Relaxed structures: TaNbCN

One point defect at a time was put into TaNbCN: C vacancy (site 3 of 3); Nb vacancy (site 3 of 3); Ta vacancy (next to 3 C and 3 N). The perfect cell has 48 atoms. Its lattice was held, and the atoms relaxed.

A neutral C vacancy (site 3 of 3) in TaNbCN (P3m1), 48-atom cell, relaxed in r2SCAN:
{"group": "P3m1", "cell": {"a": 6.05, "c": 16.465}, "sites": [["C", "1a", 0, 0, 0.1706], ["C", "1a", 0, 0, 0.8341], ["C", "3d", 0.0001, 0.5, 0.834], ["C", "3d", 0.0026, 0.5013, 0.1665], ["C", "3d", 0.5007, 0.0014, 0.334], ["N", "1a", 0, 0, 0.0001], ["N", "1a", 0, 0, 0.4993], ["N", "1a", 0, 0, 0.6638], ["N", "3d", 0.0005, 0.5003, 0.5017], ["N", "3d", 0.0007, 0.5004, 0.6641], ["N", "3d", 0.5, 0.0001, 0.9997], ["Nb", "1b", "1/3", "2/3", 0.0858], ["Nb", "1b", "1/3", "2/3", 0.4113], ["Nb", "1b", "1/3", "2/3", 0.7524], ["Nb", "3d", 0.3323, 0.1661, 0.0876], ["Nb", "3d", 0.3332, 0.1666, 0.7524], ["Nb", "3d", 0.3372, 0.1686, 0.4131], ["Ta", "1c", "2/3", "1/3", 0.2523], ["Ta", "1c", "2/3", "1/3", 0.5832], ["Ta", "1c", "2/3", "1/3", 0.9153], ["Ta", "3d", 0.1664, 0.3327, 0.5823], ["Ta", "3d", 0.1665, 0.3329, 0.9152], ["Ta", "3d", 0.1686, 0.3371, 0.2487]]}

A neutral C vacancy (site 3 of 3) in TaNbCN (P3m1), 48-atom cell, relaxed in PBEsol:
{"group": "P3m1", "cell": {"a": 6.025, "c": 16.315}, "sites": [["C", "1a", 0, 0, 0.1702], ["C", "1a", 0, 0, 0.8338], ["C", "3d", 0.0001, 0.5001, 0.8337], ["C", "3d", 0.0026, 0.5013, 0.1663], ["C", "3d", 0.5006, 0.0011, 0.3342], ["N", "1a", 0, 0, 0.0003], ["N", "1a", 0, 0, 0.4991], ["N", "1a", 0, 0, 0.6638], ["N", "3d", 0.0001, 0.5, 0.5017], ["N", "3d", 0.0008, 0.5004, 0.6642], ["N", "3d", 0.5, 0, 0.9998], ["Nb", "1b", "1/3", "2/3", 0.0855], ["Nb", "1b", "1/3", "2/3", 0.412], ["Nb", "1b", "1/3", "2/3", 0.7519], ["Nb", "3d", 0.3324, 0.1662, 0.0871], ["Nb", "3d", 0.3333, 0.1666, 0.752], ["Nb", "3d", 0.3371, 0.1685, 0.4138], ["Ta", "1c", "2/3", "1/3", 0.2521], ["Ta", "1c", "2/3", "1/3", 0.5832], ["Ta", "1c", "2/3", "1/3", 0.9155], ["Ta", "3d", 0.1664, 0.3328, 0.5822], ["Ta", "3d", 0.1664, 0.3329, 0.9153], ["Ta", "3d", 0.1683, 0.3367, 0.249]]}

A neutral Nb vacancy (site 3 of 3) in TaNbCN (P3m1), 48-atom cell, relaxed in r2SCAN:
{"group": "P3m1", "cell": {"a": 6.05, "c": 16.465}, "sites": [["C", "1c", "2/3", "1/3", 0.1646], ["C", "1c", "2/3", "1/3", 0.3327], ["C", "1c", "2/3", "1/3", 0.8361], ["C", "3d", 0.1652, 0.3303, 0.8343], ["C", "3d", 0.1654, 0.3308, 0.3329], ["C", "3d", 0.1688, 0.3376, 0.1666], ["N", "1c", "2/3", "1/3", 0.0022], ["N", "1c", "2/3", "1/3", 0.5014], ["N", "1c", "2/3", "1/3", 0.6652], ["N", "3d", 0.1668, 0.3336, 0.5015], ["N", "3d", 0.1669, 0.3338, 0.665], ["N", "3d", 0.1744, 0.3487, 0.9968], ["Nb", "1a", 0, 0, 0.4114], ["Nb", "1a", 0, 0, 0.7532], ["Nb", "3d", 0.0146, 0.5073, 0.0883], ["Nb", "3d", 0.5006, 0.0012, 0.4116], ["Nb", "3d", 0.5011, 0.0021, 0.7543], ["Ta", "1b", "1/3", "2/3", 0.2531], ["Ta", "1b", "1/3", "2/3", 0.5834], ["Ta", "1b", "1/3", "2/3", 0.9146], ["Ta", "3d", 0.3292, 0.1646, 0.246], ["Ta", "3d", 0.3293, 0.1646, 0.9184], ["Ta", "3d", 0.3332, 0.1666, 0.5831]]}

A neutral Nb vacancy (site 3 of 3) in TaNbCN (P3m1), 48-atom cell, relaxed in PBEsol:
{"group": "P3m1", "cell": {"a": 6.025, "c": 16.315}, "sites": [["C", "1c", "2/3", "1/3", 0.1644], ["C", "1c", "2/3", "1/3", 0.3328], ["C", "1c", "2/3", "1/3", 0.8358], ["C", "3d", 0.1653, 0.3306, 0.8341], ["C", "3d", 0.1655, 0.3309, 0.3331], ["C", "3d", 0.1682, 0.3364, 0.1664], ["N", "1c", "2/3", "1/3", 0.0023], ["N", "1c", "2/3", "1/3", 0.5014], ["N", "1c", "2/3", "1/3", 0.6652], ["N", "3d", 0.1667, 0.3335, 0.5016], ["N", "3d", 0.1669, 0.3338, 0.665], ["N", "3d", 0.1732, 0.3465, 0.9973], ["Nb", "1a", 0, 0, 0.4118], ["Nb", "1a", 0, 0, 0.7529], ["Nb", "3d", 0.0124, 0.5062, 0.0876], ["Nb", "3d", 0.5005, 0.0009, 0.4121], ["Nb", "3d", 0.5008, 0.0015, 0.7539], ["Ta", "1b", "1/3", "2/3", 0.2521], ["Ta", "1b", "1/3", "2/3", 0.5834], ["Ta", "1b", "1/3", "2/3", 0.9152], ["Ta", "3d", 0.33, 0.165, 0.2463], ["Ta", "3d", 0.3302, 0.1651, 0.9186], ["Ta", "3d", 0.3332, 0.1666, 0.5831]]}

A neutral Ta vacancy (next to 3 C and 3 N) in TaNbCN (P3m1), 48-atom cell, relaxed in r2SCAN:
{"group": "P3m1", "cell": {"a": 6.05, "c": 16.465}, "sites": [["C", "1b", "1/3", "2/3", 0.1637], ["C", "1b", "1/3", "2/3", 0.3331], ["C", "1b", "1/3", "2/3", 0.8373], ["C", "3d", 0.3305, 0.1653, 0.1653], ["C", "3d", 0.3336, 0.1668, 0.3331], ["C", "3d", 0.3411, 0.1705, 0.8328], ["N", "1b", "1/3", "2/3", 0.5027], ["N", "1b", "1/3", "2/3", 0.666], ["N", "1b", "1/3", "2/3", 0.9964], ["N", "3d", 0.3292, 0.1646, 0.6656], ["N", "3d", 0.3341, 0.167, 0.5027], ["N", "3d", 0.3489, 0.1745, 0.0011], ["Nb", "1c", "2/3", "1/3", 0.0864], ["Nb", "1c", "2/3", "1/3", 0.4126], ["Nb", "1c", "2/3", "1/3", 0.7516], ["Nb", "3d", 0.1648, 0.3295, 0.0826], ["Nb", "3d", 0.1653, 0.3306, 0.7576], ["Nb", "3d", 0.1665, 0.3331, 0.4129], ["Ta", "1a", 0, 0, 0.2484], ["Ta", "1a", 0, 0, 0.5842], ["Ta", "3d", 0.0017, 0.5009, 0.5844], ["Ta", "3d", 0.0018, 0.5009, 0.2478], ["Ta", "3d", 0.5073, 0.0147, 0.9149]]}

A neutral Ta vacancy (next to 3 C and 3 N) in TaNbCN (P3m1), 48-atom cell, relaxed in PBEsol:
{"group": "P3m1", "cell": {"a": 6.025, "c": 16.315}, "sites": [["C", "1b", "1/3", "2/3", 0.1634], ["C", "1b", "1/3", "2/3", 0.3335], ["C", "1b", "1/3", "2/3", 0.8367], ["C", "3d", 0.3305, 0.1652, 0.165], ["C", "3d", 0.3335, 0.1668, 0.3335], ["C", "3d", 0.3394, 0.1697, 0.8327], ["N", "1b", "1/3", "2/3", 0.5028], ["N", "1b", "1/3", "2/3", 0.6662], ["N", "1b", "1/3", "2/3", 0.9966], ["N", "3d", 0.3293, 0.1646, 0.6657], ["N", "3d", 0.334, 0.167, 0.5027], ["N", "3d", 0.3467, 0.1733, 0.001], ["Nb", "1c", "2/3", "1/3", 0.0858], ["Nb", "1c", "2/3", "1/3", 0.4132], ["Nb", "1c", "2/3", "1/3", 0.7516], ["Nb", "3d", 0.165, 0.33, 0.0821], ["Nb", "3d", 0.1654, 0.3308, 0.7569], ["Nb", "3d", 0.1666, 0.3332, 0.4135], ["Ta", "1a", 0, 0, 0.2485], ["Ta", "1a", 0, 0, 0.5841], ["Ta", "3d", 0.0012, 0.5006, 0.5845], ["Ta", "3d", 0.0014, 0.5007, 0.248], ["Ta", "3d", 0.5064, 0.0128, 0.9152]]}
